Relaxed structures: LaRh2As2

Films of LaRh2As2 with (100) faces were cut to different thicknesses. Each has the bulk's composition, and bare surfaces. Indices refer to the conventional cell of the ordered crystal (P4/nmm). The in-plane lattice was held at the bulk's, and all atoms relaxed.

The (100) surface of LaRh2As2 (P4/nmm), 4.3 Å film, relaxed in PBE (Quantum ESPRESSO):
10
Lattice="4.3426 0 0 0 10.0482 0 0 0 15.1686" pbc="T T F"
As 0 5.094 6.304
As 2.171 1.281 6.369
Rh 2.171 3.887 6.579
Rh 0 0.209 6.79
La 2.171 7.435 6.841
La 0 2.613 8.327
Rh 2.171 9.839 8.378
Rh 0 6.161 8.589
As 0 8.767 8.8
As 2.171 4.954 8.865

The (100) surface of LaRh2As2 (P4/nmm), 6.5 Å film, relaxed in PBE (Quantum ESPRESSO):
15
Lattice="4.3426 0 0 0 10.0482 0 0 0 17.3371" pbc="T T F"
As 0 5.141 6.229
As 2.171 1.229 6.506
Rh 2.171 3.912 6.543
La 2.171 7.452 6.587
Rh 0 0.098 6.807
La 0 2.572 8.669
As 2.171 5.026 8.669
Rh 0 6.125 8.669
As 0 8.617 8.669
Rh 2.171 9.945 8.669
Rh 0 0.098 10.53
La 2.171 7.452 10.75
As 2.171 1.229 10.831
Rh 2.171 3.912 10.794
As 0 5.141 11.108

The (100) surface of LaRh2As2 (P4/nmm), 8.7 Å film, relaxed in PBE (Quantum ESPRESSO):
20
Lattice="4.3426 0 0 0 10.0482 0 0 0 19.5057" pbc="T T F"
As 0 5.134 6.212
As 2.171 1.156 6.499
Rh 2.171 3.896 6.457
La 2.171 7.515 6.683
Rh 0 0.078 6.888
La 0 2.622 8.507
As 2.171 4.999 8.608
Rh 0 6.14 8.613
Rh 2.171 9.995 8.732
As 0 8.623 8.805
As 2.171 1.425 10.701
Rh 0 0.053 10.773
Rh 2.171 3.908 10.893
As 0 5.049 10.897
La 2.171 7.426 10.998
Rh 2.171 9.97 12.618
La 0 2.533 12.822
Rh 0 6.152 13.049
As 0 8.892 13.007
As 2.171 4.914 13.294
